Computed properties of Pb4Cu4TeSSe4 (P-1)

This crystal was derived from Ba2Cu2SSe2 (C2/m) by replacing 50% of the S by Te in an ordered pattern, then replacing Ba by Pb.

VASP relaxed the cell in r2SCAN, with PBE PAW potentials (S, Cu, Se, Te, Pb_d), a 520 eV cutoff, Gaussian smearing of 0.02 eV. That geometry also served for the hybrid HSE06 (VASP). A copy was also relaxed with PBEsol (VASP).

Computing times, on virtual CPUs of a shared Intel Xeon server
Method | k-points | One run
r2SCAN (VASP) | 4×4×3 | not given
r2SCAN (GPAW) | 4×4×3 | 19 min on 8 CPUs
PBEsol (VASP) | 4×4×3 | not given
MS2 (GPAW) | 4×4×3 | 17 min on 8 CPUs
TM (VASP) | 4×4×3 | not given
PBEsol0 (VASP) | 2×2×2 | not given
HSE06 (VASP) | 2×2×2 | not given
One run is the wall time to compute the 14-atom cell from scratch, at fixed geometry with those k-points, plus any analysis of its bands, orbitals and charges, which differs between methods.

Spin-orbit coupling is left out of the properties listed below, though the crystal holds Pb and Te. The formation energy's elemental references include the S8 molecule.

Property | Method and value
Band gap (eV) | r2SCAN gives 0.11, HSE06 gives 0.42, PBEsol gives 0.00
Formation energy (eV/atom) | r2SCAN gives −0.361, PBEsol gives −0.260
Volume per atom (Å³) | r2SCAN gives 23.82, PBEsol gives 22.61

The hybrid PBEsol0 in the program VASP disagrees on the band gap, giving 1.00 eV.

At 0 K, the machine-learned potential MACE-MPA-0 finds no imaginary vibration in a supercell of 28 atoms.

The crystal is triclinic (P-1). Its primitive cell in fractional coordinates:
a, b, c = 6.621, 7.403, 8.436 Å; α, β, γ = 106.55°, 71.46°, 70.85°
Te 0 0 0
S 0 0 0.5
Cu 0.6257 0.9139 0.0751
Cu 0.6533 0.9424 0.5672
Cu 0.3743 0.0861 0.9249
Cu 0.3467 0.0576 0.4328
Se 0.3047 0.2955 0.7424
Se 0.291 0.2811 0.2542
Se 0.6953 0.7045 0.2576
Se 0.709 0.7189 0.7458
Pb 0.8261 0.3465 0.8649
Pb 0.8112 0.3375 0.3982
Pb 0.1739 0.6535 0.1351
Pb 0.1888 0.6625 0.6018